Relaxed structures: ScRu

In ScRu, every Sc atom was replaced by Ti, Lu or Hf. Each began in the structure of ScRu, and the atoms and the lattice relaxed within its symmetry.

ScRu (Pm-3m), relaxed in rSCAN (GPAW):
{"group": "Pm-3m", "cell": {"a": 3.193}, "sites": [["Ru", "1a", 0, 0, 0], ["Sc", "1b", 0.5, 0.5, 0.5]]}

ScRu (Pm-3m), relaxed in WC (SIESTA):
{"group": "Pm-3m", "cell": {"a": 3.175}, "sites": [["Ru", "1a", 0, 0, 0], ["Sc", "1b", 0.5, 0.5, 0.5]]}

LuRu (Pm-3m), relaxed in r2SCAN (VASP):
{"group": "Pm-3m", "cell": {"a": 3.32}, "sites": [["Lu", "1b", 0.5, 0.5, 0.5], ["Ru", "1a", 0, 0, 0]]}

LuRu (Pm-3m), relaxed in rSCAN (GPAW):
{"group": "Pm-3m", "cell": {"a": 3.315}, "sites": [["Lu", "1b", 0.5, 0.5, 0.5], ["Ru", "1a", 0, 0, 0]]}

HfRu (Pm-3m), relaxed in rSCAN (GPAW):
{"group": "Pm-3m", "cell": {"a": 3.229}, "sites": [["Hf", "1b", 0.5, 0.5, 0.5], ["Ru", "1a", 0, 0, 0]]}

LuRu (Pm-3m), held on the lattice of ScRu, relaxed in r2SCAN (VASP):
{"group": "Pm-3m", "cell": {"a": 3.2}, "sites": [["Lu", "1b", 0.5, 0.5, 0.5], ["Ru", "1a", 0, 0, 0]]}

LuRu (Pm-3m), held on the lattice of ScRu, relaxed in PBEsol (VASP):
{"group": "Pm-3m", "cell": {"a": 3.169}, "sites": [["Lu", "1b", 0.5, 0.5, 0.5], ["Ru", "1a", 0, 0, 0]]}

LuRu (Pm-3m), held on the lattice of ScRu, relaxed in LDA (GPAW):
{"group": "Pm-3m", "cell": {"a": 3.133}, "sites": [["Lu", "1b", 0.5, 0.5, 0.5], ["Ru", "1a", 0, 0, 0]]}

LuRu (Pm-3m), held on the lattice of ScRu, relaxed in rSCAN (GPAW):
{"group": "Pm-3m", "cell": {"a": 3.193}, "sites": [["Lu", "1b", 0.5, 0.5, 0.5], ["Ru", "1a", 0, 0, 0]]}
